Computed properties of CaHfTi4 (P-6m2)

This crystal was built from CaHfMn4 (P-6m2; itself made from ErFe2 by substitution) by replacing Mn by Ti.

How was it computed?
The geometry is from PBE (VASP, 500 eV cutoff) under symmetry constraints. Values from the machine-learned potential MACE-MPA-0 follow a separate relaxation.

Computing times, on virtual CPUs of a shared server
Method | k-points | One run
PBE (VASP) | 8×8×4 | 4 min on 16 CPUs
MACE-MPA-0 | n/a | under 1 s on 1 CPU
One run is the wall time to compute the 12-atom cell from scratch, at fixed geometry with those k-points, plus any analysis of its bands, orbitals and charges, which differs between methods.

A machine-learned potential finds that this structure, once disturbed, distorts and gains at least 64 meV per atom. The density of states is a broadened average over interpolated bands, and can be 20% or more from the value at the Fermi level itself. The spins were started parallel, and another order may lie lower.

Where are the atoms?
data_CaHfTi4
_symmetry_space_group_name_H-M 'P-6m2'
_symmetry_Int_Tables_number 187
_cell_length_a 5.902
_cell_length_b 5.902
_cell_length_c 8.528
_cell_angle_alpha 90
_cell_angle_beta 90
_cell_angle_gamma 120
loop_
_atom_site_label
_atom_site_fract_x
_atom_site_fract_y
_atom_site_fract_z
Ca1 0.3333 0.6667 0.3085
Ti1 0.6667 0.3333 0.2622
Ti2 0.5143 0.0285 0
Ti3 0.2983 0.1492 0.5
Hf1 0 0 0.1789

What does the calculation predict?
Property | PBE | MACE-MPA-0
Formation energy (eV/atom) | 0.381 | 0.344
Spin moment per atom (μB) | 0.64 | n/a
Volume per atom (Å³) | 21.44 | 20.88
Density of states within 0.4 eV of E_F (states/eV per atom) | 1.79 | n/a

It has no band gap in PBE, and the states at the Fermi level are mainly Ti d.

What is known of its stability?
At 0 K, MACE-MPA-0 finds it unstable, with imaginary vibration at the zone centre (down to 91i cm⁻¹). In PBE it is unstable against its elements.